Cs2LiIrO6 (Fm-3m)

This crystal was modelled from Cs2KIrO6 (Fm-3m) by replacing K by Li.

Method
The geometry is from PBEsol (VASP, 520 eV cutoff) under symmetry constraints. Single-point runs followed with the hybrid HSE06 (Quantum ESPRESSO). Values from the machine-learned potential MACE-MPA-0 follow a separate relaxation.

Computing times, on virtual CPUs of a shared AMD EPYC server
Method | k-points | One run
PBEsol (VASP) | 5×5×5 | not given
r2SCAN (VASP) | 5×5×5 | not given
TASK (VASP) | 5×5×5 | not given
HSE06 (Quantum ESPRESSO) | 3×3×3 | 3.6 min on 12 CPUs
SOGGA11-X (VASP) | 3×3×3 | not given
MACE-MPA-0 | n/a | under 1 s on 1 CPU
One run is the wall time to compute the 10-atom cell from scratch, at fixed geometry with those k-points, plus any analysis of its bands, orbitals and charges, which differs between methods. Semilocal runs correct the energies, forces and stresses of SOGGA11-X (VASP) for a coarse k-mesh, and a single run's time leaves them out.

A machine-learned potential finds that this structure, once disturbed, distorts and gains at least 21 meV per atom. The HSE06 k-mesh misses a band edge, which was reached by a step of 0.34 eV along the PBEsol bands. Spin-orbit coupling is left out of the properties listed below, though the crystal holds Ir.

Structure
data_Cs2LiIrO6
_symmetry_space_group_name_H-M 'Fm-3m'
_symmetry_Int_Tables_number 225
_cell_length_a 8.409
_cell_length_b 8.409
_cell_length_c 8.409
_cell_angle_alpha 90
_cell_angle_beta 90
_cell_angle_gamma 90
loop_
_atom_site_label
_atom_site_fract_x
_atom_site_fract_y
_atom_site_fract_z
O1 0 0 0.2783
Li1 0 0 0
Cs1 0.25 0.25 0.25
Ir1 0 0 0.5

Properties
Band gap (eV): PBEsol gives 0.42, HSE06 gives 1.38
Formation energy (eV/atom): PBEsol gives −1.090, MACE-MPA-0 gives −1.155
Volume per atom (Å³): PBEsol gives 14.87, MACE-MPA-0 gives 16.51
Harmonic-mean electron mass (m_e): PBEsol gives 0.842

In PBEsol the gap is nearly direct; the valence edge is mainly O p; the conduction edge is mainly Ir d and O p. SOGGA11-X typically makes a semiconductor's gap 1.6 eV too wide. The hybrid SOGGA11-X in the program VASP disagrees on the band gap, giving 3.14 eV. TASK in the program VASP disagrees on the harmonic-mean electron mass, giving 1.108 m_e.

Stability
At 0 K, PBEsol finds almost no stiffness against one strain.